Relaxed structures: Sr2CrSnO6

In Sr2CrSnO6, every Sn atom was replaced by Ti, Ge, Hf or Pb. Each began in the structure of Sr2CrSnO6, and the atoms and the lattice relaxed within its symmetry.

Sr2CrSnO6 (Fm-3m), spin-polarized, unstable to distortion according to a learned potential, relaxed in r2SCAN (VASP):
{"group": "Fm-3m", "cell": {"a": 7.898}, "sites": [["Cr", "4a", 0, 0, 0], ["O", "24e", 0, 0, 0.2426], ["Sn", "4b", 0, 0, 0.5], ["Sr", "8c", 0.25, 0.25, 0.25]]}

Sr2CrSnO6 (Fm-3m), spin-polarized, unstable to distortion according to a learned potential, relaxed in PBEsol (VASP):
{"group": "Fm-3m", "cell": {"a": 7.865}, "sites": [["Cr", "4a", 0, 0, 0], ["O", "24e", 0, 0, 0.2416], ["Sn", "4b", 0, 0, 0.5], ["Sr", "8c", 0.25, 0.25, 0.25]]}

Sr2CrGeO6 (Fm-3m), spin-polarized, relaxed in r2SCAN (VASP):
{"group": "Fm-3m", "cell": {"a": 7.646}, "sites": [["Cr", "4a", 0, 0, 0], ["Ge", "4b", 0, 0, 0.5], ["O", "24e", 0, 0, 0.2524], ["Sr", "8c", 0.25, 0.25, 0.25]]}

Sr2CrGeO6 (Fm-3m), spin-polarized, relaxed in PBEsol (VASP):
{"group": "Fm-3m", "cell": {"a": 7.612}, "sites": [["Cr", "4a", 0, 0, 0], ["Ge", "4b", 0, 0, 0.5], ["O", "24e", 0, 0, 0.2512], ["Sr", "8c", 0.25, 0.25, 0.25]]}

Sr2CrHfO6 (Fm-3m), spin-polarized, relaxed in PBEsol (VASP):
{"group": "Fm-3m", "cell": {"a": 7.876}, "sites": [["Cr", "4a", 0, 0, 0], ["Hf", "4b", 0, 0, 0.5], ["O", "24e", 0, 0, 0.2409], ["Sr", "8c", 0.25, 0.25, 0.25]]}

Sr2CrPbO6 (Fm-3m), spin-polarized, unstable to distortion according to a learned potential, relaxed in PBEsol (VASP):
{"group": "Fm-3m", "cell": {"a": 8.022}, "sites": [["Cr", "4a", 0, 0, 0], ["O", "24e", 0, 0, 0.236], ["Pb", "4b", 0, 0, 0.5], ["Sr", "8c", 0.25, 0.25, 0.25]]}

Sr2CrGeO6 (Fm-3m), held on the lattice of Sr2CrSnO6, spin-polarized, relaxed in r2SCAN (VASP):
{"group": "Fm-3m", "cell": {"a": 7.898}, "sites": [["Cr", "4a", 0, 0, 0], ["Ge", "4b", 0, 0, 0.5], ["O", "24e", 0, 0, 0.253], ["Sr", "8c", 0.25, 0.25, 0.25]]}

Sr2CrGeO6 (Fm-3m), held on the lattice of Sr2CrSnO6, spin-polarized, relaxed in PBEsol (VASP):
{"group": "Fm-3m", "cell": {"a": 7.865}, "sites": [["Cr", "4a", 0, 0, 0], ["Ge", "4b", 0, 0, 0.5], ["O", "24e", 0, 0, 0.2514], ["Sr", "8c", 0.25, 0.25, 0.25]]}
